Relaxed structures: NaCl

In NaCl, every Cl atom was replaced by F, Br or I. Each began in the structure of NaCl, and the atoms and the lattice relaxed within its symmetry.

NaCl (Fm-3m), relaxed in rev-vdW-DF2 (Quantum ESPRESSO):
{"group": "Fm-3m", "cell": {"a": 5.634}, "sites": [["Cl", "4b", 0, 0, 0.5], ["Na", "4a", 0, 0, 0]]}

NaF (Fm-3m), relaxed in rev-vdW-DF2 (Quantum ESPRESSO):
{"group": "Fm-3m", "cell": {"a": 4.672}, "sites": [["F", "4b", 0, 0, 0.5], ["Na", "4a", 0, 0, 0]]}

NaBr (Fm-3m), relaxed in rev-vdW-DF2 (Quantum ESPRESSO):
{"group": "Fm-3m", "cell": {"a": 5.964}, "sites": [["Br", "4b", 0, 0, 0.5], ["Na", "4a", 0, 0, 0]]}

NaI (Fm-3m), relaxed in rev-vdW-DF2 (Quantum ESPRESSO):
{"group": "Fm-3m", "cell": {"a": 6.452}, "sites": [["I", "4b", 0, 0, 0.5], ["Na", "4a", 0, 0, 0]]}

NaBr (Fm-3m), held on the lattice of NaCl, relaxed in r2SCAN (VASP):
{"group": "Fm-3m", "cell": {"a": 5.594}, "sites": [["Br", "4b", 0, 0, 0.5], ["Na", "4a", 0, 0, 0]]}

NaBr (Fm-3m), held on the lattice of NaCl, relaxed in rev-vdW-DF2 (Quantum ESPRESSO):
{"group": "Fm-3m", "cell": {"a": 5.633}, "sites": [["Br", "4b", 0, 0, 0.5], ["Na", "4a", 0, 0, 0]]}
